Relaxed structures: Ni6Cu7Al

The amount of Zn in Ni6Cu7Al was varied, by putting it in place of one Ni atom (site 1 of 6) in cells of 28 and 14 atoms. In each cell the atoms and the lattice relaxed.

Ni6Cu7Al (Amm2), spin-polarized, relaxed in r2SCAN:
{"group": "Amm2", "cell": {"a": 4.112, "b": 2.546, "c": 29.764}, "sites": [["Al", "2b", 0.5, 0, 0.4756], ["Cu", "2a", 0, 0, 0.2387], ["Cu", "2a", 0, 0, 0.3811], ["Cu", "2a", 0, 0, 0.5269], ["Cu", "2a", 0, 0, 0.9522], ["Cu", "2b", 0.5, 0, 0.1888], ["Cu", "2b", 0.5, 0, 0.6172], ["Cu", "2b", 0.5, 0, 0.7614], ["Ni", "2a", 0, 0, 0.0978], ["Ni", "2a", 0, 0, 0.6668], ["Ni", "2a", 0, 0, 0.8111], ["Ni", "2b", 0.5, 0, 0.0461], ["Ni", "2b", 0.5, 0, 0.3321], ["Ni", "2b", 0.5, 0, 0.9041]]}

Zn substituting for Ni (site 1 of 6) in Ni6Cu7Al (Amm2), 8.33% Zn, spin-polarized, relaxed in r2SCAN:
28
Lattice="4.1204 2.5436 -0.0008 -4.1204 2.5436 -0.0008 0 -1.2765 15.0284" pbc="T T T"
Cu 0 1.27 0.831
Cu 0 3.814 0.83
Ni -2.06 2.543 1.429
Ni 2.06 2.543 1.446
Ni -0.002 -0.001 2.955
Ni 0.002 2.542 2.954
Cu -2.06 1.273 3.548
Cu 2.06 1.269 3.547
Ni 0.001 1.27 5.014
Ni -0.001 3.814 5.013
Cu -2.06 2.541 5.676
Cu 2.06 2.544 5.674
Cu 0 -0.002 7.159
Cu 0 2.541 7.158
Cu -2.06 1.27 7.838
Cu 2.06 1.27 7.825
Ni -0.01 1.269 9.319
Ni 0.01 3.812 9.318
Ni 2.06 2.511 9.926
Ni -2.06 2.571 9.927
Cu 0 -0.004 11.411
Cu 0 2.54 11.411
Zn -2.06 1.268 12.01
Ni 2.06 1.268 12.2
Cu -0.018 1.267 13.591
Cu 0.018 3.811 13.591
Al 2.06 2.525 14.387
Al -2.06 2.553 14.386

Zn substituting for Ni (site 1 of 6) in Ni6Cu7Al (Amm2), 8.33% Zn, spin-polarized, relaxed in PBEsol:
28
Lattice="4.105 2.5343 -0.0002 -4.105 2.5343 -0.0002 0 -1.2685 14.9814" pbc="T T T"
Cu 0 1.267 0.829
Cu 0 3.801 0.829
Ni -2.053 2.534 1.426
Ni 2.053 2.534 1.44
Ni -0.002 0 2.941
Ni 0.002 2.534 2.941
Cu -2.053 1.269 3.541
Cu 2.053 1.265 3.541
Ni 0.001 1.267 5.007
Ni -0.001 3.801 5.007
Cu -2.053 2.533 5.664
Cu 2.053 2.535 5.662
Cu 0 -0.001 7.139
Cu 0 2.534 7.139
Cu -2.053 1.266 7.822
Cu 2.053 1.266 7.811
Ni -0.01 1.266 9.284
Ni 0.01 3.801 9.284
Ni 2.053 2.506 9.901
Ni -2.053 2.561 9.901
Cu 0 -0.001 11.368
Cu 0 2.533 11.368
Zn -2.053 1.266 11.969
Ni 2.053 1.266 12.152
Cu -0.017 1.266 13.544
Cu 0.017 3.8 13.544
Al -2.053 2.547 14.339
Al 2.053 2.52 14.34

Zn substituting for Ni (site 1 of 6) in Ni6Cu7Al (Amm2), 16.7% Zn, spin-polarized, relaxed in r2SCAN:
14
Lattice="0 -2.5665 0 4.1108 0 0 0 1.2833 15.1052" pbc="T T T"
Cu 0 -1.283 0.867
Ni 2.055 0 1.494
Ni 0 0 2.994
Cu 2.055 -1.283 3.588
Ni 0 -1.283 5.055
Cu 2.055 0 5.7
Cu 0 0 7.194
Cu 2.055 -1.283 7.843
Ni 0 -1.283 9.342
Ni 2.055 0 9.928
Cu 0 0 11.435
Zn 2.055 -1.283 12.082
Cu 0 -1.283 13.68
Al 2.055 0 14.535

Zn substituting for Ni (site 1 of 6) in Ni6Cu7Al (Amm2), 16.7% Zn, spin-polarized, relaxed in PBEsol:
14
Lattice="0 -2.5569 0 4.0959 0 0 0 1.2784 15.0555" pbc="T T T"
Cu 0 -1.278 0.867
Ni 2.048 0 1.488
Ni 0 0 2.984
Cu 2.048 -1.278 3.577
Ni 0 -1.278 5.046
Cu 2.048 0 5.684
Cu 0 0 7.171
Cu 2.048 -1.278 7.825
Ni 0 -1.278 9.305
Ni 2.048 0 9.9
Cu 0 0 11.389
Zn 2.048 -1.278 12.039
Cu 0 -1.278 13.629
Al 2.048 0 14.486
